Relaxed structures: Sr2Zn2InGa5

In Sr2Zn2InGa5, every Zn atom was replaced by Au or Hg. Each began in the structure of Sr2Zn2InGa5, and the atoms and the lattice relaxed within its symmetry.

Sr2Zn2InGa5 (C2), relaxed in GAM (VASP):
{"group": "C2", "cell": {"a": 6.273, "b": 11.623, "c": 6.268, "beta": 90.27}, "sites": [["Ga", "2a", 0, 0.4961, 0], ["Ga", "2b", 0, 0.4969, 0.5], ["Ga", "2b", 0, 0.9958, 0.5], ["Ga", "4c", 0.2421, 0.6373, 0.2609], ["In", "2a", 0, 0.995, 0], ["Sr", "4c", 0.2496, 0.7458, 0.7562], ["Zn", "4c", 0.2402, 0.3553, 0.7375]]}

Sr2Zn2InGa5 (C2), relaxed in HSE06 (our DFT code):
{"group": "C2", "cell": {"a": 6.194, "b": 11.36, "c": 6.191, "beta": 90.19}, "sites": [["Ga", "2a", 0, 0.495, 0], ["Ga", "2a", 0, 0.9958, 0], ["Ga", "2b", 0, 0.9948, 0.5], ["Ga", "4c", 0.2425, 0.1355, 0.7595], ["In", "2b", 0, 0.4947, 0.5], ["Sr", "4c", 0.2499, 0.7471, 0.7481], ["Zn", "4c", 0.2426, 0.8576, 0.24]]}

Sr2Zn2InGa5 (C2), relaxed in BLYP (SIESTA):
{"group": "C2", "cell": {"a": 6.541, "b": 11.301, "c": 6.499, "beta": 90.05}, "sites": [["Ga", "2a", 0, 0.006, 0], ["Ga", "2a", 0, 0.5069, 0], ["Ga", "2b", 0, 0.0067, 0.5], ["Ga", "4c", 0.2417, 0.865, 0.2405], ["In", "2b", 0, 0.5064, 0.5], ["Sr", "4c", 0.25, 0.2541, 0.2495], ["Zn", "4c", 0.2407, 0.1375, 0.7599]]}

Sr2Au2InGa5 (C2), relaxed in PBEsol (our DFT code):
{"group": "C2", "cell": {"a": 6.162, "b": 11.234, "c": 6.203, "beta": 90.12}, "sites": [["Au", "4c", 0.2385, 0.6395, 0.2616], ["Ga", "2a", 0, 0.5048, 0], ["Ga", "2b", 0, 0.0056, 0.5], ["Ga", "2b", 0, 0.5022, 0.5], ["Ga", "4c", 0.2416, 0.3649, 0.74], ["In", "2a", 0, 0.004, 0], ["Sr", "4c", 0.2499, 0.2569, 0.2481]]}

Sr2Au2InGa5 (C2), relaxed in GAM (VASP):
{"group": "C2", "cell": {"a": 6.217, "b": 12.157, "c": 6.257, "beta": 90.4}, "sites": [["Au", "4c", 0.2398, 0.3527, 0.7357], ["Ga", "2a", 0, 0.4986, 0], ["Ga", "2b", 0, 0.499, 0.5], ["Ga", "2b", 0, 0.9979, 0.5], ["Ga", "4c", 0.2419, 0.637, 0.2628], ["In", "2a", 0, 0.9974, 0], ["Sr", "4c", 0.2498, 0.7441, 0.7586]]}

Sr2Au2InGa5 (C2), relaxed in r2SCAN+SOC (our DFT code):
{"group": "C2", "cell": {"a": 6.193, "b": 11.303, "c": 6.223, "beta": 90.03}, "sites": [["Au", "4c", 0.239, 0.6394, 0.2613], ["Ga", "2a", 0, 0.5056, 0], ["Ga", "2b", 0, 0.0063, 0.5], ["Ga", "2b", 0, 0.5027, 0.5], ["Ga", "4c", 0.2417, 0.3652, 0.74], ["In", "2a", 0, 0.004, 0], ["Sr", "4c", 0.25, 0.2559, 0.2484]]}

Sr2Au2InGa5 (C2), relaxed in HSE06 (our DFT code):
{"group": "C2", "cell": {"a": 6.159, "b": 11.559, "c": 6.208, "beta": 90.13}, "sites": [["Au", "4c", 0.2393, 0.8581, 0.2387], ["Ga", "2a", 0, 0.4943, 0], ["Ga", "2a", 0, 0.9975, 0], ["Ga", "2b", 0, 0.995, 0.5], ["Ga", "4c", 0.2423, 0.1356, 0.7602], ["In", "2b", 0, 0.4963, 0.5], ["Sr", "4c", 0.2496, 0.2449, 0.2525]]}

Sr2Au2InGa5 (C2), relaxed in BLYP (SIESTA):
{"group": "C2", "cell": {"a": 6.513, "b": 11.566, "c": 6.57, "beta": 90.08}, "sites": [["Au", "4c", 0.2402, 0.8581, 0.2399], ["Ga", "2a", 0, 0.4956, 0], ["Ga", "2a", 0, 0.9972, 0], ["Ga", "2b", 0, 0.9959, 0.5], ["Ga", "4c", 0.2386, 0.1311, 0.7609], ["In", "2b", 0, 0.4984, 0.5], ["Sr", "4c", 0.2481, 0.7476, 0.7502]]}

Sr2Hg2InGa5 (C2), relaxed in PBEsol (our DFT code):
{"group": "C2", "cell": {"a": 6.292, "b": 11.504, "c": 6.284, "beta": 90.26}, "sites": [["Ga", "2a", 0, 0.0031, 0], ["Ga", "2a", 0, 0.5007, 0], ["Ga", "2b", 0, 0.0012, 0.5], ["Ga", "4c", 0.243, 0.1292, 0.7597], ["Hg", "4c", 0.2388, 0.8557, 0.2386], ["In", "2b", 0, 0.4995, 0.5], ["Sr", "4c", 0.2477, 0.243, 0.2532]]}

Sr2Hg2InGa5 (C2), relaxed in GAM (VASP):
{"group": "C2", "cell": {"a": 6.41, "b": 12.49, "c": 6.436, "beta": 90.29}, "sites": [["Ga", "2a", 0, 0.0147, 0], ["Ga", "2a", 0, 0.5066, 0], ["Ga", "2b", 0, 0.0085, 0.5], ["Ga", "4c", 0.2488, 0.6348, 0.2421], ["Hg", "4c", 0.2281, 0.8541, 0.2272], ["In", "2b", 0, 0.4963, 0.5], ["Sr", "4c", 0.2433, 0.2284, 0.261]]}

Sr2Hg2InGa5 (C2), relaxed in r2SCAN+SOC (our DFT code):
{"group": "C2", "cell": {"a": 6.327, "b": 11.543, "c": 6.325, "beta": 90.26}, "sites": [["Ga", "2a", 0, 0.0021, 0], ["Ga", "2a", 0, 0.5007, 0], ["Ga", "2b", 0, 0.001, 0.5], ["Ga", "4c", 0.2427, 0.1284, 0.76], ["Hg", "4c", 0.2399, 0.8556, 0.2391], ["In", "2b", 0, 0.4995, 0.5], ["Sr", "4c", 0.2483, 0.2445, 0.2527]]}

Sr2Hg2InGa5 (C2), relaxed in HSE06 (our DFT code):
{"group": "C2", "cell": {"a": 6.325, "b": 11.763, "c": 6.336, "beta": 90.29}, "sites": [["Ga", "2a", 0, 0.0033, 0], ["Ga", "2a", 0, 0.5012, 0], ["Ga", "2b", 0, 0.002, 0.5], ["Ga", "4c", 0.2441, 0.1297, 0.7596], ["Hg", "4c", 0.2396, 0.8545, 0.2388], ["In", "2b", 0, 0.4995, 0.5], ["Sr", "4c", 0.2476, 0.2431, 0.2536]]}

Sr2Hg2InGa5 (C2), relaxed in BLYP (SIESTA):
{"group": "C2", "cell": {"a": 6.687, "b": 11.85, "c": 6.634, "beta": 90.21}, "sites": [["Ga", "2a", 0, 0.4966, 0], ["Ga", "2b", 0, 0.4979, 0.5], ["Ga", "2b", 0, 0.9987, 0.5], ["Ga", "4c", 0.242, 0.3733, 0.7392], ["Hg", "4c", 0.2386, 0.6443, 0.2583], ["In", "2a", 0, 0.0008, 0], ["Sr", "4c", 0.2474, 0.2552, 0.2487]]}

Sr2Au2InGa5 (C2), held on the lattice of Sr2Zn2InGa5, relaxed in r2SCAN (our DFT code):
{"group": "C2", "cell": {"a": 6.232, "b": 11.043, "c": 6.217, "beta": 90.13}, "sites": [["Au", "4c", 0.238, 0.8617, 0.2387], ["Ga", "2a", 0, 0.494, 0], ["Ga", "2a", 0, 0.9986, 0], ["Ga", "2b", 0, 0.9952, 0.5], ["Ga", "4c", 0.2414, 0.1336, 0.7595], ["In", "2b", 0, 0.4961, 0.5], ["Sr", "4c", 0.2498, 0.243, 0.251]]}

Sr2Au2InGa5 (C2), held on the lattice of Sr2Zn2InGa5, relaxed in PBEsol (our DFT code):
{"group": "C2", "cell": {"a": 6.188, "b": 10.948, "c": 6.171, "beta": 90.06}, "sites": [["Au", "4c", 0.2376, 0.3619, 0.7386], ["Ga", "2a", 0, 0.4953, 0], ["Ga", "2b", 0, 0.4987, 0.5], ["Ga", "2b", 0, 0.9939, 0.5], ["Ga", "4c", 0.2414, 0.6343, 0.2595], ["In", "2a", 0, 0.9962, 0], ["Sr", "4c", 0.2497, 0.742, 0.7514]]}

Sr2Au2InGa5 (C2), held on the lattice of Sr2Zn2InGa5, relaxed in GAM (VASP):
{"group": "C2", "cell": {"a": 6.272, "b": 11.619, "c": 6.267, "beta": 90.25}, "sites": [["Au", "4c", 0.2363, 0.8565, 0.2364], ["Ga", "2a", 0, 0.0006, 0], ["Ga", "2a", 0, 0.4976, 0], ["Ga", "2b", 0, 0.999, 0.5], ["Ga", "4c", 0.2424, 0.1363, 0.7608], ["In", "2b", 0, 0.4961, 0.5], ["Sr", "4c", 0.2489, 0.2409, 0.2565]]}

Sr2Au2InGa5 (C2), held on the lattice of Sr2Zn2InGa5, relaxed in r2SCAN+SOC (our DFT code):
{"group": "C2", "cell": {"a": 6.225, "b": 11.067, "c": 6.203, "beta": 90.13}, "sites": [["Au", "4c", 0.2383, 0.862, 0.2388], ["Ga", "2a", 0, 0.4934, 0], ["Ga", "2a", 0, 0.998, 0], ["Ga", "2b", 0, 0.9944, 0.5], ["Ga", "4c", 0.2415, 0.1343, 0.7596], ["In", "2b", 0, 0.496, 0.5], ["Sr", "4c", 0.2499, 0.2431, 0.2512]]}

Sr2Au2InGa5 (C2), held on the lattice of Sr2Zn2InGa5, relaxed in HSE06 (our DFT code):
{"group": "C2", "cell": {"a": 6.196, "b": 11.358, "c": 6.189, "beta": 90.19}, "sites": [["Au", "4c", 0.2385, 0.3596, 0.739], ["Ga", "2a", 0, 0.4949, 0], ["Ga", "2b", 0, 0.4979, 0.5], ["Ga", "2b", 0, 0.9938, 0.5], ["Ga", "4c", 0.242, 0.6354, 0.2599], ["In", "2a", 0, 0.9962, 0], ["Sr", "4c", 0.2494, 0.7438, 0.7522]]}

Sr2Au2InGa5 (C2), held on the lattice of Sr2Zn2InGa5, relaxed in BLYP (SIESTA):
{"group": "C2", "cell": {"a": 6.542, "b": 11.299, "c": 6.499, "beta": 90.09}, "sites": [["Au", "4c", 0.2386, 0.1397, 0.7601], ["Ga", "2a", 0, 0.0025, 0], ["Ga", "2a", 0, 0.5047, 0], ["Ga", "2b", 0, 0.0036, 0.5], ["Ga", "4c", 0.2387, 0.869, 0.2402], ["In", "2b", 0, 0.5023, 0.5], ["Sr", "4c", 0.2483, 0.2544, 0.2497]]}
